Crystal record: HfZrTa2Nb2V2C8 (R3m)

This crystal was modelled from ZrNb2VC4 (R3m; itself made from ZrNb3C4 by substitution) by replacing 50% of the Nb by Ta in an ordered pattern, then replacing 50% of the Zr by Hf in an ordered pattern. Its cell repeats the parent's along one axis only, so it is a superlattice, whose gap and energy can be far from those of a well-mixed alloy.

Method
Our DFT code relaxed the cell in PBEsol, with our DFT code's soft PAW datasets, plane waves to 420 eV, Gaussian smearing of 0.1 eV. A copy was also relaxed with the machine-learned potential SevenNet-0.

Computing times, on virtual CPUs of a shared Intel Xeon (Granite Rapids) server
Method | k-points | One run
PBEsol (our DFT code) | 6×6×6 | 2.1 min on 1 CPU
r2SCAN (VASP) | 6×6×6 | not given
SevenNet-0 | n/a | under 1 s on 1 CPU
One run is the wall time to compute the 16-atom cell from scratch, at fixed geometry with those k-points, plus any analysis of its bands, orbitals and charges, which differs between methods.

The density of states is a broadened average over interpolated bands, and can be 20% or more from the value at the Fermi level itself. The formation energy's elemental references include diamond-cubic C.

Structure
data_HfZrTa2Nb2V2C8
_symmetry_space_group_name_H-M 'R3m'
_symmetry_Int_Tables_number 160
_cell_length_a 3.13
_cell_length_b 3.13
_cell_length_c 60.921
_cell_angle_alpha 90
_cell_angle_beta 90
_cell_angle_gamma 120
loop_
_atom_site_label
_atom_site_fract_x
_atom_site_fract_y
_atom_site_fract_z
C1 0 0 0.6878
C2 0 0 0.1884
C3 0 0 0.564
C4 0 0 0.0635
C5 0 0 0.8091
C6 0 0 0.3098
C7 0 0 0.9391
C8 0 0 0.4386
V1 0 0 0.6242
V2 0 0 0.1239
Hf1 0 0 0.9984
Zr1 0 0 0.4984
Ta1 0 0 0.7514
Ta2 0 0 0.2519
Nb1 0 0 0.876
Nb2 0 0 0.3756

Properties
Method | Formation energy (eV/atom) | Volume per atom (Å³) | Bulk modulus (GPa) | Density of states within 0.4 eV of E_F (states/eV per atom)
PBEsol | −0.674 | 10.77 | n/a | 0.37
SevenNet-0 | −0.634 | 11.12 | 281 | n/a

It has no band gap in PBEsol.

Stability
At 0 K, SevenNet-0 finds no imaginary vibration in a supercell of 64 atoms.